Relaxed structures: SrNi4Sn2

Films of SrNi4Sn2 with (101) faces were cut to different thicknesses. Each has the bulk's composition, and bare surfaces. The in-plane lattice was held at the bulk's, and all atoms relaxed.

SrNi4Sn2 (I4/mcm), relaxed in r2SCAN:
{"group": "I4/mcm", "cell": {"a": 7.835, "c": 7.726}, "sites": [["Ni", "16l", 0.1343, 0.3657, 0.3387], ["Sn", "8h", 0.161, 0.339, 0], ["Sr", "4a", 0, 0, 0.25]]}

SrNi4Sn2 (I4/mcm), relaxed in PBEsol:
{"group": "I4/mcm", "cell": {"a": 7.772, "c": 7.703}, "sites": [["Ni", "16l", 0.1357, 0.3643, 0.3376], ["Sn", "8h", 0.1602, 0.3398, 0], ["Sr", "4a", 0, 0, 0.25]]}

The (101) surface of SrNi4Sn2 (I4/mcm), 5.5 Å film, relaxed in r2SCAN:
14
Lattice="6.7541 0.0081 0 -2.2168 6.38 0 0 0 18.1792" pbc="T T F"
Ni 5.398 0.412 6.865
Sn 3.097 1.332 7.269
Sr 1.118 4.172 7.307
Ni 0.614 1.189 7.758
Sn 4.529 4.943 7.977
Ni 5.24 2.448 8.209
Ni 4.619 0.168 9.049
Ni -0.162 6.278 9.13
Ni -0.783 3.998 9.971
Sn -0.072 1.502 10.202
Ni 3.842 5.256 10.421
Sr 3.339 2.273 10.872
Sn 1.36 5.114 10.91
Ni -0.942 6.034 11.315

The (101) surface of SrNi4Sn2 (I4/mcm), 5.5 Å film, relaxed in PBEsol:
14
Lattice="6.7107 -0.0001 0 -2.2102 6.3363 0 0 0 18.1792" pbc="T T F"
Ni 5.343 0.406 6.847
Sn 3.063 1.345 7.28
Sr 1.083 4.151 7.343
Ni 0.6 1.185 7.747
Sn 4.473 4.908 7.982
Ni 5.207 2.427 8.209
Ni 4.589 0.151 9.039
Ni -0.169 6.242 9.141
Ni -0.787 3.966 9.97
Sn -0.053 1.485 10.197
Ni 3.82 5.208 10.432
Sr 3.337 2.242 10.836
Sn 1.357 5.049 10.9
Ni -0.923 5.987 11.332

The (101) surface of SrNi4Sn2 (I4/mcm), 8.2 Å film, relaxed in r2SCAN:
21
Lattice="6.7541 0.0081 0 -2.2168 6.38 0 0 0 20.9147" pbc="T T F"
Ni 5.386 0.241 6.833
Sn 3.077 1.168 7.193
Sr 0.994 4.067 7.267
Ni 0.633 1.044 7.595
Ni 5.2 2.359 8.054
Sn 4.456 4.845 8.18
Ni 2.377 6.347 8.987
Ni -0.275 6.225 9.229
Sn -0.132 1.446 9.966
Ni -0.795 3.963 10.145
Sr 3.291 2.366 10.457
Ni 3.928 5.413 10.769
Sn 1.334 5.21 10.948
Ni 1.356 0.261 11.686
Ni 0.598 2.805 11.927
Sn 5.249 4.282 12.735
Ni 2.657 4.165 12.86
Ni 0.702 5.8 13.319
Sr 5.655 0.757 13.648
Sn 2.232 1.769 13.722
Ni 0.595 3.643 14.081

The (101) surface of SrNi4Sn2 (I4/mcm), 8.2 Å film, relaxed in PBEsol:
21
Lattice="6.7107 -0.0001 0 -2.2102 6.3363 0 0 0 20.9147" pbc="T T F"
Ni 5.321 0.233 6.826
Sn 3.038 1.183 7.211
Sr 0.967 4.052 7.325
Ni 0.605 1.05 7.598
Ni 5.163 2.345 8.066
Sn 4.404 4.812 8.185
Ni 2.346 6.312 8.993
Ni -0.286 6.191 9.23
Sn -0.135 1.433 9.975
Ni -0.802 3.93 10.137
Sr 3.268 2.345 10.457
Ni 3.894 5.36 10.778
Sn 1.317 5.168 10.94
Ni 1.359 0.256 11.684
Ni 0.606 2.782 11.921
Sn 5.223 4.23 12.73
Ni 2.644 4.134 12.849
Ni 0.712 5.74 13.316
Sr 5.637 0.735 13.59
Sn 2.246 1.745 13.704
Ni 0.597 3.588 14.088

The (101) surface of SrNi4Sn2 (I4/mcm), 10.9 Å film, relaxed in r2SCAN:
28
Lattice="6.7541 0.0081 0 -2.2168 6.38 0 0 0 23.6501" pbc="T T F"
Ni 5.486 0.371 6.85
Sn 3.183 1.306 7.188
Sr 1.096 4.195 7.247
Ni 0.735 1.175 7.632
Ni 5.316 2.483 8.067
Sn 4.55 4.958 8.118
Ni 4.662 0.104 9.013
Ni -0.174 6.321 9.211
Sn -0.02 1.587 10.007
Ni -0.712 4.071 10.11
Sr 3.311 2.508 10.407
Ni 4.03 5.513 10.647
Sn 1.432 5.313 11.007
Ni 1.498 0.257 11.644
Ni 0.649 3.023 12.007
Sn -1.501 4.347 12.643
Ni 2.655 4.155 13.003
Sr 5.591 0.781 13.243
Ni 0.643 5.589 13.54
Sn 2.168 1.693 13.643
Ni 0.105 3.339 14.439
Ni 4.239 3.185 14.637
Sn 2.135 4.71 15.532
Ni 3.586 0.805 15.583
Ni 1.413 2.105 16.018
Sr -1.165 5.465 16.403
Sn 5.719 1.983 16.462
Ni 3.416 2.918 16.8

The (101) surface of SrNi4Sn2 (I4/mcm), 10.9 Å film, relaxed in PBEsol:
28
Lattice="6.7107 -0.0001 0 -2.2102 6.3363 0 0 0 23.6501" pbc="T T F"
Ni 5.411 0.365 6.851
Sn 3.134 1.325 7.213
Sr 1.059 4.183 7.317
Ni 0.699 1.184 7.635
Ni 5.267 2.472 8.084
Sn 4.488 4.93 8.132
Ni 4.617 0.112 9.027
Ni -0.194 6.292 9.22
Sn -0.033 1.573 10.016
Ni -0.723 4.042 10.105
Sr 3.282 2.488 10.419
Ni 3.982 5.46 10.668
Sn 1.406 5.276 11.011
Ni 1.483 0.267 11.647
Ni 0.647 2.987 12.003
Sn -1.486 4.314 12.639
Ni 2.648 4.13 12.982
Sr 5.558 0.765 13.231
Ni 0.643 5.548 13.545
Sn 2.163 1.68 13.634
Ni 0.114 3.298 14.43
Ni 4.224 3.142 14.623
Sn 2.142 4.66 15.518
Ni 3.573 0.782 15.566
Ni 1.431 2.07 16.015
Sr -1.14 5.407 16.333
Sn 5.706 1.928 16.437
Ni 3.429 2.888 16.799

The (101) surface of SrNi4Sn2 (I4/mcm), 13.7 Å film, relaxed in r2SCAN:
35
Lattice="6.7541 0.0081 0 -2.2168 6.38 0 0 0 26.3856" pbc="T T F"
Ni 5.432 0.281 6.818
Sn 3.126 1.21 7.178
Sr 1.042 4.108 7.25
Ni 0.674 1.087 7.617
Ni 5.261 2.39 8.049
Sn 4.495 4.869 8.115
Ni 4.63 0.028 8.989
Ni -0.247 6.239 9.215
Sn -0.066 1.503 9.996
Ni -0.765 3.977 10.11
Sr 3.257 2.419 10.398
Ni 3.993 5.428 10.649
Sn 1.388 5.242 10.958
Ni 1.437 0.203 11.67
Ni 0.624 2.961 11.983
Sn 5.202 4.263 12.672
Ni 2.632 4.092 12.952
Sr 5.503 0.771 13.193
Ni 0.613 5.527 13.434
Sn 2.145 1.629 13.714
Ni 0.207 3.257 14.403
Ni 4.088 3.125 14.716
Sn 2.109 4.731 15.428
Ni 3.643 0.871 15.737
Sr -1.173 5.566 15.988
Ni 1.623 2.281 16.276
Sn 5.811 2.134 16.389
Ni 3.588 3.514 17.171
Ni 2.871 6.082 17.397
Ni 0.356 1.068 18.337
Sn 2.95 1.161 18.271
Ni 5.174 2.696 18.769
Sr 1.151 4.03 19.136
Sn 4.483 5.051 19.207
Ni 5.064 0.543 19.568

The (101) surface of SrNi4Sn2 (I4/mcm), 13.7 Å film, relaxed in PBEsol:
35
Lattice="6.7107 -0.0001 0 -2.2102 6.3363 0 0 0 26.3856" pbc="T T F"
Ni 5.357 0.279 6.832
Sn 3.077 1.233 7.213
Sr 1.005 4.1 7.327
Ni 0.638 1.1 7.629
Ni 5.212 2.383 8.074
Sn 4.431 4.844 8.138
Ni 4.58 0.039 9.012
Ni -0.268 6.213 9.232
Sn -0.082 1.492 10.013
Ni -0.779 3.952 10.112
Sr 3.226 2.403 10.42
Ni 3.942 5.379 10.677
Sn 1.357 5.208 10.972
Ni 1.419 0.22 11.682
Ni 0.618 2.925 11.988
Sn 5.171 4.23 12.669
Ni 2.62 4.071 12.938
Sr 5.466 0.759 13.193
Ni 0.61 5.499 13.447
Sn 2.13 1.623 13.717
Ni 0.188 3.231 14.398
Ni 4.081 3.096 14.703
Sn 2.1 4.68 15.413
Ni 3.621 0.841 15.709
Sr -1.165 5.521 15.966
Ni 1.617 2.25 16.274
Sn 5.776 2.098 16.373
Ni 3.584 3.478 17.153
Ni 2.868 6.021 17.373
Sn 2.954 1.127 18.247
Ni 0.373 1.054 18.311
Ni 5.168 2.649 18.757
Sr 1.169 3.983 19.059
Sn 4.491 4.995 19.172
Ni 5.05 0.498 19.554
